Relaxed structures: CaBi2

Films of CaBi2 with (001) faces were cut to different thicknesses. Each has the bulk's composition, and bare surfaces. The in-plane lattice was held at the bulk's, and all atoms relaxed.

The (001) surface of CaBi2 (Cmcm), 4.5 Å film, relaxed in PBEsol (VASP):
6
Lattice="8.7092 -0.0001 0 -1.2786 4.5427 0 0 0 15.2634" pbc="T T F"
Bi 7.347 2.068 6.357
Ca 1.547 0.435 6.589
Bi 3.577 3.458 6.649
Bi 3.854 1.085 8.615
Ca 5.884 4.107 8.674
Bi 0.084 2.475 8.907

The (001) surface of CaBi2 (Cmcm), 9.1 Å film, relaxed in PBEsol (VASP):
12
Lattice="8.7092 -0.0001 0 -1.2786 4.5427 0 0 0 19.7902" pbc="T T F"
Ca 1.561 0.439 6.479
Bi 7.448 2.096 6.46
Bi 3.471 3.428 6.644
Bi 3.977 1.119 8.644
Ca 5.906 4.114 8.594
Bi 0.492 2.59 8.861
Bi 6.939 1.953 10.929
Bi 3.453 3.423 11.146
Ca 1.525 0.429 11.196
Bi 3.96 1.114 13.146
Bi -0.018 2.446 13.331
Ca 5.87 4.103 13.312
